Computed properties of SrNi2Ga5 (Immm)

This crystal was derived from SrCo2Ga5 (Immm) by replacing Co by Ni.

We optimised the atoms and lattice with plane-wave PBEsol, keeping the symmetry. For comparison we relaxed it with the hybrid HSE12s and the machine-learned potential PET-OMat-S.

Computing times, on virtual CPUs of a shared AMD EPYC server
Method | k-points | One run
PBEsol | 10×10×10 | 92 s on 1 CPU
r2SCAN | 10×10×10 | 86 s on 1 CPU
HSE12s | 8×8×8 | 67 s on 12 CPUs
PET-OMat-S | n/a | under 1 s on 1 CPU
One run is the wall time to compute the 8-atom cell from scratch, at fixed geometry with those k-points, plus any analysis of its bands, orbitals and charges, which differs between methods.

The properties listed below are for a state with no moment on Ni. HSE12s tends to make a metal's bands too wide and its moments too large, so a GGA is often nearer to measurement. HSE12s is a refit of the screened hybrid HSE06, with more exact exchange of half the range. The density of states is a broadened average over interpolated bands, and can be 20% or more from the value at the Fermi level itself.

{"space_group": "Immm (No. 71)", "abc_angstrom": [3.969, 6.944, 9.768], "angles": [90, 90, 90], "sites": [["Ni", "4j", 0, 0.5, 0.2325], ["Ga", "2d", 0, 0.5, 0], ["Ga", "8l", 0, 0.1926, 0.3411], ["Sr", "2a", 0, 0, 0]]}

Property | PBEsol | HSE12s | PET-OMat-S
Formation energy (eV/atom) | −0.474 | n/a | −0.427
Volume per atom (Å³) | 16.83 | 17.22 | 17.65
Bulk modulus (GPa) | 82 | n/a | 75
Density of states at E_F (states/eV per atom) | 0.30 | 0.24 | n/a
Shear modulus (GPa) | 50 | n/a | 38
Debye temperature from elasticity (K) | 349 | n/a | 308
Highest phonon at Γ (cm⁻¹) | 318 | n/a | 308

It has no band gap in PBEsol, and the states at the Fermi level are mainly Ga p and Ni d. It has none in HSE12s either.

At 0 K, PBEsol finds no imaginary vibration at the zone centre.